Relaxed structures: SrScAgTe3

In SrScAgTe3, a fraction x of the Te atoms was replaced by Se. Every composition used one cell of 12 atoms with 6 of these sites, and the atoms and the lattice relaxed.

SrScAgTe3 (Cmcm), relaxed in AM05 (Quantum ESPRESSO):
{"group": "Cmcm", "cell": {"a": 4.287, "b": 14.354, "c": 10.991}, "sites": [["Ag", "4c", 0, 0.4675, 0.75], ["Sc", "4a", 0, 0, 0], ["Sr", "4c", 0, 0.2353, 0.25], ["Te", "4c", 0, 0.087, 0.75], ["Te", "8f", 0, 0.3605, 0.544]]}

SrScAgTe2Se (Cmc21), relaxed in PBEsol (VASP):
{"group": "Cmc2_1", "cell": {"a": 4.158, "b": 14.139, "c": 10.877}, "sites": [["Ag", "4a", 0, 0.47, 0.7475], ["Sc", "4a", 0, 0.0002, 0.4928], ["Se", "4a", 0, 0.3757, 0.9496], ["Sr", "4a", 0, 0.2269, 0.2723], ["Te", "4a", 0, 0.0938, 0.7408], ["Te", "4a", 0, 0.3552, 0.5469]]}

Sr2Sc2Ag2Te3Se3 (Amm2), relaxed in PBEsol (VASP):
{"group": "Amm2", "cell": {"a": 10.652, "b": 4.158, "c": 13.896}, "sites": [["Ag", "2a", 0, 0, 0.5274], ["Ag", "2b", 0.5, 0, 0.464], ["Sc", "4c", 0.2357, 0, 0.0062], ["Se", "2a", 0, 0, 0.9155], ["Se", "4c", 0.1962, 0, 0.6343], ["Sr", "2a", 0, 0, 0.2423], ["Sr", "2b", 0.5, 0, 0.7653], ["Te", "2b", 0.5, 0, 0.0883], ["Te", "4c", 0.2862, 0, 0.3579]]}

Sr2Sc2Ag2Te3Se3 (Amm2), relaxed in AM05 (Quantum ESPRESSO):
{"group": "Amm2", "cell": {"a": 10.684, "b": 4.163, "c": 13.958}, "sites": [["Ag", "2a", 0, 0, 0.5266], ["Ag", "2b", 0.5, 0, 0.4645], ["Sc", "4c", 0.2353, 0, 0.0062], ["Se", "2a", 0, 0, 0.9154], ["Se", "4c", 0.1954, 0, 0.6332], ["Sr", "2a", 0, 0, 0.2417], ["Sr", "2b", 0.5, 0, 0.7666], ["Te", "2b", 0.5, 0, 0.0892], ["Te", "4c", 0.286, 0, 0.3587]]}

Sr2Sc2Ag2TeSe5 (Cm), relaxed in PBEsol (VASP):
{"group": "Cm", "cell": {"a": 13.593, "b": 4.076, "c": 10.357, "beta": 91.3}, "sites": [["Ag", "2a", 0.0301, 0.5, 0.2484], ["Ag", "2a", 0.4696, 0, 0.7505], ["Sc", "2a", 0, 0, 0.4989], ["Sc", "2a", 0.0079, 0, 0.001], ["Se", "2a", 0.0859, 0, 0.753], ["Se", "2a", 0.1357, 0.5, 0.4573], ["Se", "2a", 0.1389, 0.5, 0.052], ["Se", "2a", 0.3656, 0, 0.5403], ["Se", "2a", 0.4152, 0.5, 0.2536], ["Sr", "2a", 0.2446, 0, 0.2612], ["Sr", "2a", 0.2534, 0.5, 0.7279], ["Te", "2a", 0.353, 0, 0.9558]]}

SrScAgSe3 (Cmcm), relaxed in PBEsol (VASP):
{"group": "Cmcm", "cell": {"a": 4.035, "b": 13.452, "c": 10.242}, "sites": [["Ag", "4c", 0, 0.4684, 0.75], ["Sc", "4a", 0, 0, 0], ["Se", "4c", 0, 0.0864, 0.75], ["Se", "8f", 0, 0.3621, 0.544], ["Sr", "4c", 0, 0.2432, 0.25]]}
